Relaxed structures: Ca3GaN

In Ca3GaN, every Ga atom was replaced by Al or In. Each began in the structure of Ca3GaN, and the atoms and the lattice relaxed within its symmetry.

Ca3GaN (Pm-3m), relaxed in rev-vdW-DF2 (VASP):
{"group": "Pm-3m", "cell": {"a": 4.839}, "sites": [["Ca", "3c", 0, 0.5, 0.5], ["Ga", "1a", 0, 0, 0], ["N", "1b", 0.5, 0.5, 0.5]]}

Ca3GaN (Pm-3m), relaxed in vdW-DF3-opt1 (Quantum ESPRESSO):
{"group": "Pm-3m", "cell": {"a": 4.804}, "sites": [["Ca", "3c", 0, 0.5, 0.5], ["Ga", "1a", 0, 0, 0], ["N", "1b", 0.5, 0.5, 0.5]]}

Ca3GaN (Pm-3m), relaxed in r2SCAN+D3(BJ) (VASP):
{"group": "Pm-3m", "cell": {"a": 4.833}, "sites": [["Ca", "3c", 0, 0.5, 0.5], ["Ga", "1a", 0, 0, 0], ["N", "1b", 0.5, 0.5, 0.5]]}

Ca3GaN (Pm-3m), relaxed in HSE06 (our DFT code):
{"group": "Pm-3m", "cell": {"a": 4.871}, "sites": [["Ca", "3c", 0, 0.5, 0.5], ["Ga", "1a", 0, 0, 0], ["N", "1b", 0.5, 0.5, 0.5]]}

Ca3AlN (Pm-3m), relaxed in PBEsol (our DFT code):
{"group": "Pm-3m", "cell": {"a": 4.849}, "sites": [["Al", "1a", 0, 0, 0], ["Ca", "3c", 0, 0.5, 0.5], ["N", "1b", 0.5, 0.5, 0.5]]}

Ca3AlN (Pm-3m), relaxed in r2SCAN+D3(BJ) (VASP):
{"group": "Pm-3m", "cell": {"a": 4.876}, "sites": [["Al", "1a", 0, 0, 0], ["Ca", "3c", 0, 0.5, 0.5], ["N", "1b", 0.5, 0.5, 0.5]]}

Ca3AlN (Pm-3m), relaxed in HSE06 (our DFT code):
{"group": "Pm-3m", "cell": {"a": 4.902}, "sites": [["Al", "1a", 0, 0, 0], ["Ca", "3c", 0, 0.5, 0.5], ["N", "1b", 0.5, 0.5, 0.5]]}

Ca3AlN (Pm-3m), relaxed in LDA (CP2K):
{"group": "Pm-3m", "cell": {"a": 4.819}, "sites": [["Al", "1a", 0, 0, 0], ["Ca", "3c", 0, 0.5, 0.5], ["N", "1b", 0.5, 0.5, 0.5]]}

Ca3InN (Pm-3m), relaxed in PBEsol (our DFT code):
{"group": "Pm-3m", "cell": {"a": 4.879}, "sites": [["Ca", "3c", 0, 0.5, 0.5], ["In", "1a", 0, 0, 0], ["N", "1b", 0.5, 0.5, 0.5]]}

Ca3InN (Pm-3m), relaxed in rev-vdW-DF2 (VASP):
{"group": "Pm-3m", "cell": {"a": 4.905}, "sites": [["Ca", "3c", 0, 0.5, 0.5], ["In", "1a", 0, 0, 0], ["N", "1b", 0.5, 0.5, 0.5]]}

Ca3InN (Pm-3m), relaxed in vdW-DF3-opt1 (Quantum ESPRESSO):
{"group": "Pm-3m", "cell": {"a": 4.872}, "sites": [["Ca", "3c", 0, 0.5, 0.5], ["In", "1a", 0, 0, 0], ["N", "1b", 0.5, 0.5, 0.5]]}

Ca3InN (Pm-3m), relaxed in r2SCAN+D3(BJ) (VASP):
{"group": "Pm-3m", "cell": {"a": 4.904}, "sites": [["Ca", "3c", 0, 0.5, 0.5], ["In", "1a", 0, 0, 0], ["N", "1b", 0.5, 0.5, 0.5]]}

Ca3InN (Pm-3m), relaxed in HSE06 (our DFT code):
{"group": "Pm-3m", "cell": {"a": 4.941}, "sites": [["Ca", "3c", 0, 0.5, 0.5], ["In", "1a", 0, 0, 0], ["N", "1b", 0.5, 0.5, 0.5]]}

Ca3InN (Pm-3m), relaxed in LDA (CP2K):
{"group": "Pm-3m", "cell": {"a": 4.827}, "sites": [["Ca", "3c", 0, 0.5, 0.5], ["In", "1a", 0, 0, 0], ["N", "1b", 0.5, 0.5, 0.5]]}

Ca3AlN (Pm-3m), held on the lattice of Ca3GaN, relaxed in r2SCAN (our DFT code):
{"group": "Pm-3m", "cell": {"a": 4.851}, "sites": [["Al", "1a", 0, 0, 0], ["Ca", "3c", 0, 0.5, 0.5], ["N", "1b", 0.5, 0.5, 0.5]]}

Ca3AlN (Pm-3m), held on the lattice of Ca3GaN, relaxed in PBEsol (our DFT code):
{"group": "Pm-3m", "cell": {"a": 4.812}, "sites": [["Al", "1a", 0, 0, 0], ["Ca", "3c", 0, 0.5, 0.5], ["N", "1b", 0.5, 0.5, 0.5]]}

Ca3AlN (Pm-3m), held on the lattice of Ca3GaN, relaxed in r2SCAN+D3(BJ) (VASP):
{"group": "Pm-3m", "cell": {"a": 4.833}, "sites": [["Al", "1a", 0, 0, 0], ["Ca", "3c", 0, 0.5, 0.5], ["N", "1b", 0.5, 0.5, 0.5]]}

Ca3AlN (Pm-3m), held on the lattice of Ca3GaN, relaxed in HSE06 (our DFT code):
{"group": "Pm-3m", "cell": {"a": 4.871}, "sites": [["Al", "1a", 0, 0, 0], ["Ca", "3c", 0, 0.5, 0.5], ["N", "1b", 0.5, 0.5, 0.5]]}

Ca3AlN (Pm-3m), held on the lattice of Ca3GaN, relaxed in LDA (CP2K):
{"group": "Pm-3m", "cell": {"a": 4.775}, "sites": [["Al", "1a", 0, 0, 0], ["Ca", "3c", 0, 0.5, 0.5], ["N", "1b", 0.5, 0.5, 0.5]]}
